Relaxed structures: SnSi3O8

Biaxial strain was applied to SnSi3O8 in the (001) plane. Positive strain is tensile. Indices refer to the conventional cell of the ordered crystal (C2). The atoms and the rest of the lattice relaxed, so that the only stress is the imposed one.

SnSi3O8 (C2), -2% biaxial strain in the (001) plane, relaxed in PBE (VASP):
{"group": "C2", "cell": {"a": 7.187, "b": 7.157, "c": 7.362, "beta": 90.32}, "sites": [["O", "4c", 0.0438, 0.8282, 0.2703], ["O", "4c", 0.0757, 0.1844, 0.1683], ["O", "4c", 0.1645, 0.4453, 0.9243], ["O", "4c", 0.2098, 0.5369, 0.5672], ["Si", "2a", 0, 0.3113, 0], ["Si", "4c", 0.1898, 0.0002, 0.2352], ["Sn", "2b", 0, 0.6988, 0.5]]}

SnSi3O8 (C2), -1% biaxial strain in the (001) plane, relaxed in PBE (VASP):
{"group": "C2", "cell": {"a": 7.26, "b": 7.23, "c": 7.352, "beta": 90.38}, "sites": [["O", "4c", 0.0471, 0.8316, 0.2723], ["O", "4c", 0.0819, 0.1818, 0.1649], ["O", "4c", 0.1599, 0.441, 0.9194], ["O", "4c", 0.2082, 0.541, 0.5663], ["Si", "2a", 0, 0.3079, 0], ["Si", "4c", 0.1933, 0.0001, 0.2362], ["Sn", "2b", 0, 0.7009, 0.5]]}

SnSi3O8 (C2), +1% biaxial strain in the (001) plane, relaxed in PBE (VASP):
{"group": "C2", "cell": {"a": 7.407, "b": 7.376, "c": 7.335, "beta": 90.48}, "sites": [["O", "4c", 0.0536, 0.8394, 0.2767], ["O", "4c", 0.0969, 0.1757, 0.1551], ["O", "4c", 0.1487, 0.4314, 0.9065], ["O", "4c", 0.2055, 0.5506, 0.5644], ["Si", "2a", 0, 0.3001, 0], ["Si", "4c", 0.2013, 0.9999, 0.2384], ["Sn", "2b", 0, 0.7061, 0.5]]}

SnSi3O8 (C2), +2% biaxial strain in the (001) plane, relaxed in PBE (VASP):
{"group": "C2", "cell": {"a": 7.48, "b": 7.449, "c": 7.333, "beta": 90.53}, "sites": [["O", "4c", 0.0569, 0.8447, 0.2793], ["O", "4c", 0.1087, 0.1713, 0.1459], ["O", "4c", 0.1393, 0.4244, 0.895], ["O", "4c", 0.2051, 0.5576, 0.5629], ["Si", "2a", 0, 0.2945, 0], ["Si", "4c", 0.2069, 0.9997, 0.2399], ["Sn", "2b", 0, 0.7101, 0.5]]}

SnSi3O8 (C2), +2% biaxial strain in the (001) plane, other dimensions held, relaxed in PBE (VASP):
{"group": "C2", "cell": {"a": 7.48, "b": 7.449, "c": 7.341, "beta": 90.44}, "sites": [["O", "4c", 0.0569, 0.845, 0.2796], ["O", "4c", 0.1094, 0.171, 0.1452], ["O", "4c", 0.1387, 0.4239, 0.8941], ["O", "4c", 0.2053, 0.5583, 0.563], ["Si", "2a", 0, 0.294, 0], ["Si", "4c", 0.2072, 0.9998, 0.24], ["Sn", "2b", 0, 0.7102, 0.5]]}
